Relaxed structures: Y2Si2O7

In Y2Si2O7, one Y atom in 8 was replaced by Cd or Lu. All runs used one cell of 44 atoms, in which the atoms and the lattice relaxed.

Cd substituting for Y in Y2Si2O7 (P21/m), 1 in 8, spin-polarized, relaxed in r2SCAN:
44
Lattice="2.6743 -0.0017 6.9685 -0.018 8.0456 0.005 -10.0846 0.0226 0.0064" pbc="T T T"
O -6.272 4.718 0.238
O -1.201 4.709 0.209
O -1.207 7.323 0.225
O -6.228 7.372 0.225
Si -6.85 6.059 0.936
Si -1.786 6.001 0.968
O -3.357 6.012 1.299
O -8.406 6.103 1.293
Y -4.477 7.982 1.748
Cd 0.66 4.023 1.776
Y -4.54 4.081 1.776
Y 0.503 7.978 1.812
O -5.424 1.98 2.177
O -0.395 2.022 2.161
O -5.912 6.059 2.338
O -0.919 6.096 2.373
O -7.714 0.688 2.846
O -2.611 0.669 2.825
O -7.559 3.446 2.898
O -2.682 3.39 2.851
Si -6.817 2.022 2.987
Si -1.78 2.056 2.968
Si -0.603 6.012 3.996
Si -5.644 6.06 3.992
O -4.772 7.412 4.128
O -4.813 4.682 4.15
O 0.232 4.654 4.181
O 0.234 7.393 4.158
O -6.538 1.958 4.636
O -1.518 2.043 4.627
O -1.999 6.029 4.815
O -7.039 6.086 4.793
Y -8 0.088 5.207
Y -2.89 0.057 5.192
Y -7.977 3.995 5.179
Y -2.94 3.976 5.212
O -4.067 1.996 5.677
O 0.957 2.029 5.678
Si -5.625 2.009 6.028
Si -0.608 2.037 6.04
O -1.175 0.686 6.719
O -6.185 3.383 6.681
O -6.261 0.741 6.79
O -1.219 3.348 6.752

Cd substituting for Y in Y2Si2O7 (P21/m), 1 in 8, spin-polarized, relaxed in PBEsol:
44
Lattice="2.6632 -0.0007 6.9476 -0.0205 8.0098 0.0071 -10.067 0.0256 0.0158" pbc="T T T"
O -1.232 4.649 0.21
O -6.243 4.688 0.241
O -1.202 7.308 0.222
O -6.219 7.353 0.225
Si -6.842 6.029 0.931
Si -1.786 5.974 0.951
O -3.362 5.994 1.308
O -8.407 6.067 1.292
Cd 0.656 3.997 1.748
Y -4.537 4.077 1.783
Y -4.481 7.942 1.757
Y 0.49 7.936 1.799
O -0.391 2.018 2.146
O -5.411 1.978 2.169
O -5.896 6.038 2.336
O -0.9 6.062 2.358
O -7.71 0.672 2.839
O -2.615 0.659 2.817
O -7.562 3.449 2.895
O -2.688 3.394 2.852
Si -6.814 2.015 2.977
Si -1.784 2.054 2.956
Si -5.635 6.036 3.999
Si -0.605 5.987 3.993
O -4.797 4.653 4.142
O -4.763 7.399 4.124
O 0.236 7.373 4.147
O 0.225 4.616 4.191
O -6.548 1.956 4.636
O -1.531 2.035 4.624
O -2.015 6.009 4.802
O -7.037 6.058 4.8
Y -7.977 0.094 5.206
Y -2.889 0.073 5.178
Y -7.952 3.969 5.186
Y -2.935 3.953 5.2
O -4.057 1.993 5.671
O 0.963 2.016 5.664
Si -5.624 2.013 6.038
Si -0.604 2.028 6.036
O -1.187 0.675 6.715
O -1.224 3.346 6.748
O -6.188 3.404 6.657
O -6.254 0.723 6.782

Lu substituting for Y in Y2Si2O7 (P21/m), 1 in 8, relaxed in r2SCAN:
44
Lattice="2.6665 0.0018 6.9324 -0.0005 8.0482 0.0023 -10.0697 0.0006 0.0121" pbc="T T T"
O -6.214 4.703 0.238
O -6.222 7.367 0.24
O -1.175 7.353 0.232
O -1.157 4.682 0.254
Si -6.807 6.032 0.928
Si -1.755 6.02 0.926
O -8.37 6.017 1.302
O -3.318 6.031 1.29
Lu 0.573 4.094 1.744
Y -4.485 4.09 1.756
Y -4.475 7.984 1.755
Y 0.547 7.989 1.753
O -5.425 2.013 2.176
O -0.37 2.054 2.162
O -5.889 6.039 2.335
O -0.839 6.027 2.329
O -7.668 0.645 2.837
O -2.605 0.651 2.803
O -7.684 3.379 2.806
O -2.64 3.384 2.828
Si -6.828 2.019 2.965
Si -1.773 2.029 2.953
Si -5.623 6.04 3.986
Si -0.58 6.027 3.977
O -4.784 4.669 4.129
O 0.265 4.658 4.104
O -4.773 7.407 4.12
O 0.259 7.401 4.12
O -6.56 2.043 4.621
O -1.517 2.015 4.606
O -7.02 6.04 4.781
O -1.979 6.033 4.771
Y -7.961 0.068 5.197
Y -2.921 0.066 5.187
Y -7.96 3.963 5.203
Y -2.927 3.96 5.189
O -4.084 2.014 5.658
O 0.955 2.012 5.654
Si -5.644 2.021 6.034
Si -0.607 2.017 6.017
O -6.233 0.682 6.709
O -1.194 0.682 6.702
O -6.225 3.345 6.747
O -1.192 3.349 6.707
